Relaxed structures: Hf3Pd2In3

Films of Hf3Pd2In3 with (10-10) faces were cut to different thicknesses. Each has the bulk's composition, and bare surfaces. Indices refer to the conventional cell of the ordered crystal (P-62m). The in-plane lattice was held at the bulk's, and all atoms relaxed.

The (10-10) surface of Hf3Pd2In3 (P-62m), 6.4 Å film, relaxed in r2SCAN (VASP):
8
Lattice="7.4576 0 0 0 3.3104 0 0 0 18.2846" pbc="T T F"
Hf 1.966 0 6.754
In 4.603 1.655 6.874
Pd 7.338 1.655 7.055
Hf 7.024 0 9.142
In 2.451 1.655 9.142
Pd 7.338 1.655 11.229
In 4.603 1.655 11.411
Hf 1.966 0 11.53

The (10-10) surface of Hf3Pd2In3 (P-62m), 6.4 Å film, relaxed in PBEsol (GPAW):
8
Lattice="7.4327 0 0 0 3.264 0 0 0 18.2846" pbc="T T F"
Hf 2.004 0 6.722
Pd 7.339 1.632 7.04
In 4.614 1.632 7.058
Hf 6.931 0 9.142
In 2.319 1.632 9.142
In 4.614 1.632 11.227
Pd 7.339 1.632 11.245
Hf 2.004 0 11.562

The (10-10) surface of Hf3Pd2In3 (P-62m), 12.9 Å film, relaxed in r2SCAN (VASP):
16
Lattice="7.4576 0 0 0 3.3104 0 0 0 24.7215" pbc="T T F"
Hf 1.953 0 6.738
Pd 7.341 1.655 6.905
In 4.554 1.655 7.298
Hf 6.878 0 9.017
In 2.065 1.655 9.24
In 4.681 1.655 10.599
Pd 0.084 1.655 11.262
Hf 2.274 0 11.87
Hf 6.002 0 12.852
Pd 3.813 1.655 13.46
In 0.952 1.655 14.123
In 5.794 1.655 15.481
Hf 3.149 0 15.705
In 0.825 1.655 17.423
Pd 3.612 1.655 17.817
Hf 5.682 0 17.983

The (10-10) surface of Hf3Pd2In3 (P-62m), 12.9 Å film, relaxed in PBEsol (GPAW):
16
Lattice="7.4327 0 0 0 3.264 0 0 0 24.7215" pbc="T T F"
Hf 1.951 0 6.763
Pd 7.293 1.632 6.906
In 4.537 1.632 7.343
Hf 6.849 0 9.027
In 2.064 1.632 9.255
In 4.671 1.632 10.614
Pd 0.088 1.632 11.255
Hf 2.278 0 11.859
Hf 5.994 0 12.863
Pd 3.804 1.632 13.466
In 0.955 1.632 14.108
In 5.78 1.632 15.466
Hf 3.132 0 15.695
In 0.821 1.632 17.378
Pd 3.576 1.632 17.816
Hf 5.668 0 17.958

The (10-10) surface of Hf3Pd2In3 (P-62m), 19.3 Å film, relaxed in r2SCAN (VASP):
24
Lattice="7.4576 0 0 0 3.3104 0 0 0 31.1584" pbc="T T F"
Hf 1.942 0 6.731
Pd 7.332 1.655 6.909
In 4.541 1.655 7.291
Hf 6.85 0 9.018
In 2.041 1.655 9.235
In 4.67 1.655 10.593
Pd 0.046 1.655 11.267
Hf 2.259 0 11.835
Hf 5.954 0 12.885
Pd 3.786 1.655 13.433
In 0.903 1.655 14.068
Hf 3.102 0 15.579
In 5.741 1.655 15.579
In 0.903 1.655 17.09
Pd 3.786 1.655 17.725
Hf 5.954 0 18.273
Hf 2.259 0 19.323
Pd 0.046 1.655 19.891
In 4.67 1.655 20.566
In 2.041 1.655 21.924
Hf 6.85 0 22.141
In 4.541 1.655 23.868
Pd 7.332 1.655 24.25
Hf 1.942 0 24.427

The (10-10) surface of Hf3Pd2In3 (P-62m), 19.3 Å film, relaxed in PBEsol (GPAW):
24
Lattice="7.4327 0 0 0 3.264 0 0 0 31.1584" pbc="T T F"
Hf 1.936 0 6.765
Pd 7.281 1.632 6.923
In 4.521 1.632 7.35
Hf 6.821 0 9.039
In 2.038 1.632 9.258
In 4.658 1.632 10.62
Pd 0.049 1.632 11.272
Hf 2.258 0 11.837
Hf 5.951 0 12.913
Pd 3.778 1.632 13.443
In 0.905 1.632 14.071
Hf 3.076 0 15.579
In 5.722 1.632 15.579
In 0.905 1.632 17.087
Pd 3.778 1.632 17.715
Hf 5.951 0 18.245
Hf 2.258 0 19.322
Pd 0.049 1.632 19.887
In 4.658 1.632 20.538
In 2.038 1.632 21.9
Hf 6.821 0 22.119
In 4.521 1.632 23.808
Pd 7.281 1.632 24.236
Hf 1.936 0 24.394
